Relaxed structures: BaSb2O6

Biaxial strain was applied to BaSb2O6 in the (001) plane. Positive strain is tensile. Indices refer to the conventional cell of the ordered crystal (P4/mmm). The atoms and the rest of the lattice relaxed, so that the only stress is the imposed one.

BaSb2O6 (P4/mmm), relaxed in PBEsol (our DFT code):
{"group": "P4/mmm", "cell": {"a": 3.962, "c": 8.092}, "sites": [["Ba", "1a", 0, 0, 0], ["O", "1c", 0.5, 0.5, 0], ["O", "1d", 0.5, 0.5, 0.5], ["O", "4i", 0, 0.5, 0.234], ["Sb", "2h", 0.5, 0.5, 0.265]]}

BaSb2O6 (P4/mmm), relaxed in MS1 (VASP):
{"group": "P4/mmm", "cell": {"a": 3.974, "c": 8.13}, "sites": [["Ba", "1a", 0, 0, 0], ["O", "1c", 0.5, 0.5, 0], ["O", "1d", 0.5, 0.5, 0.5], ["O", "4i", 0, 0.5, 0.2364], ["Sb", "2h", 0.5, 0.5, 0.2658]]}

BaSb2O6 (P4/mmm), relaxed in HSE06 (our DFT code):
{"group": "P4/mmm", "cell": {"a": 3.933, "c": 8.037}, "sites": [["Ba", "1a", 0, 0, 0], ["O", "1c", 0.5, 0.5, 0], ["O", "1d", 0.5, 0.5, 0.5], ["O", "4i", 0, 0.5, 0.2386], ["Sb", "2h", 0.5, 0.5, 0.2656]]}

BaSb2O6 (P4/mmm), relaxed in vdW-DF-C09 (SIESTA):
{"group": "P4/mmm", "cell": {"a": 4.027, "c": 8.311}, "sites": [["Ba", "1a", 0, 0, 0], ["O", "1c", 0.5, 0.5, 0], ["O", "1d", 0.5, 0.5, 0.5], ["O", "4i", 0, 0.5, 0.2249], ["Sb", "2h", 0.5, 0.5, 0.2661]]}

BaSb2O6 (P4/mmm), -2% biaxial strain in the (001) plane, relaxed in r2SCAN (our DFT code):
{"group": "P4/mmm", "cell": {"a": 3.869, "c": 8.197}, "sites": [["Ba", "1a", 0, 0, 0], ["O", "1c", 0.5, 0.5, 0], ["O", "1d", 0.5, 0.5, 0.5], ["O", "4i", 0, 0.5, 0.2398], ["Sb", "2h", 0.5, 0.5, 0.2693]]}

BaSb2O6 (P4/mmm), -2% biaxial strain in the (001) plane, relaxed in PBEsol (our DFT code):
{"group": "P4/mmm", "cell": {"a": 3.883, "c": 8.2}, "sites": [["Ba", "1a", 0, 0, 0], ["O", "1c", 0.5, 0.5, 0], ["O", "1d", 0.5, 0.5, 0.5], ["O", "4i", 0, 0.5, 0.2355], ["Sb", "2h", 0.5, 0.5, 0.2681]]}

BaSb2O6 (P4/mmm), -2% biaxial strain in the (001) plane, relaxed in MS1 (VASP):
{"group": "P4/mmm", "cell": {"a": 3.895, "c": 8.241}, "sites": [["Ba", "1a", 0, 0, 0], ["O", "1c", 0.5, 0.5, 0], ["O", "1d", 0.5, 0.5, 0.5], ["O", "4i", 0, 0.5, 0.238], ["Sb", "2h", 0.5, 0.5, 0.269]]}

BaSb2O6 (P4/mmm), -2% biaxial strain in the (001) plane, relaxed in HSE06 (our DFT code):
{"group": "P4/mmm", "cell": {"a": 3.855, "c": 8.159}, "sites": [["Ba", "1a", 0, 0, 0], ["O", "1c", 0.5, 0.5, 0], ["O", "1d", 0.5, 0.5, 0.5], ["O", "4i", 0, 0.5, 0.24], ["Sb", "2h", 0.5, 0.5, 0.2689]]}

BaSb2O6 (P4/mmm), -2% biaxial strain in the (001) plane, relaxed in vdW-DF-C09 (SIESTA):
{"group": "P4/mmm", "cell": {"a": 3.946, "c": 8.432}, "sites": [["Ba", "1a", 0, 0, 0], ["O", "1c", 0.5, 0.5, 0], ["O", "1d", 0.5, 0.5, 0.5], ["O", "4i", 0, 0.5, 0.2261], ["Sb", "2h", 0.5, 0.5, 0.2696]]}

BaSb2O6 (P4/mmm), -1% biaxial strain in the (001) plane, relaxed in r2SCAN (our DFT code):
{"group": "P4/mmm", "cell": {"a": 3.908, "c": 8.131}, "sites": [["Ba", "1a", 0, 0, 0], ["O", "1c", 0.5, 0.5, 0], ["O", "1d", 0.5, 0.5, 0.5], ["O", "4i", 0, 0.5, 0.2391], ["Sb", "2h", 0.5, 0.5, 0.2675]]}

BaSb2O6 (P4/mmm), -1% biaxial strain in the (001) plane, relaxed in PBEsol (our DFT code):
{"group": "P4/mmm", "cell": {"a": 3.923, "c": 8.142}, "sites": [["Ba", "1a", 0, 0, 0], ["O", "1c", 0.5, 0.5, 0], ["O", "1d", 0.5, 0.5, 0.5], ["O", "4i", 0, 0.5, 0.2348], ["Sb", "2h", 0.5, 0.5, 0.2664]]}

BaSb2O6 (P4/mmm), -1% biaxial strain in the (001) plane, relaxed in MS1 (VASP):
{"group": "P4/mmm", "cell": {"a": 3.935, "c": 8.179}, "sites": [["Ba", "1a", 0, 0, 0], ["O", "1c", 0.5, 0.5, 0], ["O", "1d", 0.5, 0.5, 0.5], ["O", "4i", 0, 0.5, 0.2373], ["Sb", "2h", 0.5, 0.5, 0.2673]]}

BaSb2O6 (P4/mmm), -1% biaxial strain in the (001) plane, relaxed in HSE06 (our DFT code):
{"group": "P4/mmm", "cell": {"a": 3.894, "c": 8.093}, "sites": [["Ba", "1a", 0, 0, 0], ["O", "1c", 0.5, 0.5, 0], ["O", "1d", 0.5, 0.5, 0.5], ["O", "4i", 0, 0.5, 0.2393], ["Sb", "2h", 0.5, 0.5, 0.2672]]}

BaSb2O6 (P4/mmm), -1% biaxial strain in the (001) plane, relaxed in vdW-DF-C09 (SIESTA):
{"group": "P4/mmm", "cell": {"a": 3.986, "c": 8.371}, "sites": [["Ba", "1a", 0, 0, 0], ["O", "1c", 0.5, 0.5, 0], ["O", "1d", 0.5, 0.5, 0.5], ["O", "4i", 0, 0.5, 0.2255], ["Sb", "2h", 0.5, 0.5, 0.2678]]}

BaSb2O6 (P4/mmm), +1% biaxial strain in the (001) plane, relaxed in r2SCAN (our DFT code):
{"group": "P4/mmm", "cell": {"a": 3.987, "c": 8.026}, "sites": [["Ba", "1a", 0, 0, 0], ["O", "1c", 0.5, 0.5, 0], ["O", "1d", 0.5, 0.5, 0.5], ["O", "4i", 0, 0.5, 0.2375], ["Sb", "2h", 0.5, 0.5, 0.2646]]}

BaSb2O6 (P4/mmm), +1% biaxial strain in the (001) plane, relaxed in PBEsol (our DFT code):
{"group": "P4/mmm", "cell": {"a": 4.002, "c": 8.05}, "sites": [["Ba", "1a", 0, 0, 0], ["O", "1c", 0.5, 0.5, 0], ["O", "1d", 0.5, 0.5, 0.5], ["O", "4i", 0, 0.5, 0.2331], ["Sb", "2h", 0.5, 0.5, 0.2637]]}

BaSb2O6 (P4/mmm), +1% biaxial strain in the (001) plane, relaxed in MS1 (VASP):
{"group": "P4/mmm", "cell": {"a": 4.014, "c": 8.086}, "sites": [["Ba", "1a", 0, 0, 0], ["O", "1c", 0.5, 0.5, 0], ["O", "1d", 0.5, 0.5, 0.5], ["O", "4i", 0, 0.5, 0.2355], ["Sb", "2h", 0.5, 0.5, 0.2645]]}

BaSb2O6 (P4/mmm), +1% biaxial strain in the (001) plane, relaxed in HSE06 (our DFT code):
{"group": "P4/mmm", "cell": {"a": 3.973, "c": 7.987}, "sites": [["Ba", "1a", 0, 0, 0], ["O", "1c", 0.5, 0.5, 0], ["O", "1d", 0.5, 0.5, 0.5], ["O", "4i", 0, 0.5, 0.2377], ["Sb", "2h", 0.5, 0.5, 0.2643]]}

BaSb2O6 (P4/mmm), +1% biaxial strain in the (001) plane, relaxed in vdW-DF-C09 (SIESTA):
{"group": "P4/mmm", "cell": {"a": 4.067, "c": 8.271}, "sites": [["Ba", "1a", 0, 0, 0], ["O", "1c", 0.5, 0.5, 0], ["O", "1d", 0.5, 0.5, 0.5], ["O", "4i", 0, 0.5, 0.2242], ["Sb", "2h", 0.5, 0.5, 0.2648]]}

BaSb2O6 (P4/mmm), +2% biaxial strain in the (001) plane, relaxed in r2SCAN (our DFT code):
{"group": "P4/mmm", "cell": {"a": 4.027, "c": 7.985}, "sites": [["Ba", "1a", 0, 0, 0], ["O", "1c", 0.5, 0.5, 0], ["O", "1d", 0.5, 0.5, 0.5], ["O", "4i", 0, 0.5, 0.2365], ["Sb", "2h", 0.5, 0.5, 0.2634]]}

BaSb2O6 (P4/mmm), +2% biaxial strain in the (001) plane, relaxed in PBEsol (our DFT code):
{"group": "P4/mmm", "cell": {"a": 4.041, "c": 8.013}, "sites": [["Ba", "1a", 0, 0, 0], ["O", "1c", 0.5, 0.5, 0], ["O", "1d", 0.5, 0.5, 0.5], ["O", "4i", 0, 0.5, 0.2321], ["Sb", "2h", 0.5, 0.5, 0.2625]]}

BaSb2O6 (P4/mmm), +2% biaxial strain in the (001) plane, relaxed in MS1 (VASP):
{"group": "P4/mmm", "cell": {"a": 4.054, "c": 8.049}, "sites": [["Ba", "1a", 0, 0, 0], ["O", "1c", 0.5, 0.5, 0], ["O", "1d", 0.5, 0.5, 0.5], ["O", "4i", 0, 0.5, 0.2345], ["Sb", "2h", 0.5, 0.5, 0.2633]]}

BaSb2O6 (P4/mmm), +2% biaxial strain in the (001) plane, relaxed in HSE06 (our DFT code):
{"group": "P4/mmm", "cell": {"a": 4.012, "c": 7.944}, "sites": [["Ba", "1a", 0, 0, 0], ["O", "1c", 0.5, 0.5, 0], ["O", "1d", 0.5, 0.5, 0.5], ["O", "4i", 0, 0.5, 0.2368], ["Sb", "2h", 0.5, 0.5, 0.263]]}

BaSb2O6 (P4/mmm), +2% biaxial strain in the (001) plane, relaxed in vdW-DF-C09 (SIESTA):
{"group": "P4/mmm", "cell": {"a": 4.107, "c": 8.238}, "sites": [["Ba", "1a", 0, 0, 0], ["O", "1c", 0.5, 0.5, 0], ["O", "1d", 0.5, 0.5, 0.5], ["O", "4i", 0, 0.5, 0.2232], ["Sb", "2h", 0.5, 0.5, 0.2637]]}

BaSb2O6 (P4/mmm), +2% biaxial strain in the (001) plane, other dimensions held, relaxed in r2SCAN (our DFT code):
{"group": "P4/mmm", "cell": {"a": 4.027, "c": 8.075}, "sites": [["Ba", "1a", 0, 0, 0], ["O", "1c", 0.5, 0.5, 0], ["O", "1d", 0.5, 0.5, 0.5], ["O", "4i", 0, 0.5, 0.2364], ["Sb", "2h", 0.5, 0.5, 0.2645]]}

BaSb2O6 (P4/mmm), +2% biaxial strain in the (001) plane, other dimensions held, relaxed in PBEsol (our DFT code):
{"group": "P4/mmm", "cell": {"a": 4.041, "c": 8.092}, "sites": [["Ba", "1a", 0, 0, 0], ["O", "1c", 0.5, 0.5, 0], ["O", "1d", 0.5, 0.5, 0.5], ["O", "4i", 0, 0.5, 0.2318], ["Sb", "2h", 0.5, 0.5, 0.2634]]}

BaSb2O6 (P4/mmm), +2% biaxial strain in the (001) plane, other dimensions held, relaxed in MS1 (VASP):
{"group": "P4/mmm", "cell": {"a": 4.054, "c": 8.13}, "sites": [["Ba", "1a", 0, 0, 0], ["O", "1c", 0.5, 0.5, 0], ["O", "1d", 0.5, 0.5, 0.5], ["O", "4i", 0, 0.5, 0.2344], ["Sb", "2h", 0.5, 0.5, 0.2644]]}

BaSb2O6 (P4/mmm), +2% biaxial strain in the (001) plane, other dimensions held, relaxed in HSE06 (our DFT code):
{"group": "P4/mmm", "cell": {"a": 4.012, "c": 8.037}, "sites": [["Ba", "1a", 0, 0, 0], ["O", "1c", 0.5, 0.5, 0], ["O", "1d", 0.5, 0.5, 0.5], ["O", "4i", 0, 0.5, 0.2368], ["Sb", "2h", 0.5, 0.5, 0.2642]]}

BaSb2O6 (P4/mmm), +2% biaxial strain in the (001) plane, other dimensions held, relaxed in vdW-DF-C09 (SIESTA):
{"group": "P4/mmm", "cell": {"a": 4.107, "c": 8.315}, "sites": [["Ba", "1a", 0, 0, 0], ["O", "1c", 0.5, 0.5, 0], ["O", "1d", 0.5, 0.5, 0.5], ["O", "4i", 0, 0.5, 0.2227], ["Sb", "2h", 0.5, 0.5, 0.2645]]}
